Relaxed structures: WMoSb2

Biaxial strain was applied to WMoSb2 in the (10-10) plane. Positive strain is tensile. The atoms and the rest of the lattice relaxed, so that the only stress is the imposed one.

WMoSb2 (P-6m2), -0.8% biaxial strain in the (10-10) plane, relaxed in PBE (VASP):
{"group": "Amm2", "cell": {"a": 7.197, "b": 3.542, "c": 6.242}, "sites": [["Mo", "2a", 0, 0, 0.0009], ["Sb", "4c", 0.2493, 0, 0.3323], ["W", "2b", 0.5, 0, 0.0011]]}

WMoSb2 (P-6m2), +0.8% biaxial strain in the (10-10) plane, relaxed in PBE (VASP):
{"group": "Amm2", "cell": {"a": 7.313, "b": 3.599, "c": 6.129}, "sites": [["Mo", "2a", 0, 0, 0.9991], ["Sb", "4c", 0.2495, 0, 0.3343], ["W", "2b", 0.5, 0, 0.999]]}

WMoSb2 (P-6m2), +1.6% biaxial strain in the (10-10) plane, relaxed in PBE (VASP):
{"group": "Amm2", "cell": {"a": 7.371, "b": 3.628, "c": 6.074}, "sites": [["Mo", "2a", 0, 0, 0.0018], ["Sb", "4c", 0.2496, 0, 0.6647], ["W", "2b", 0.5, 0, 0.0021]]}

WMoSb2 (P-6m2), +1.6% biaxial strain in the (10-10) plane, other dimensions held, relaxed in PBE (VASP):
{"group": "Amm2", "cell": {"a": 7.371, "b": 3.628, "c": 6.185}, "sites": [["Mo", "2a", 0, 0, 0.0008], ["Sb", "4c", 0.2498, 0, 0.6658], ["W", "2b", 0.5, 0, 0.0009]]}
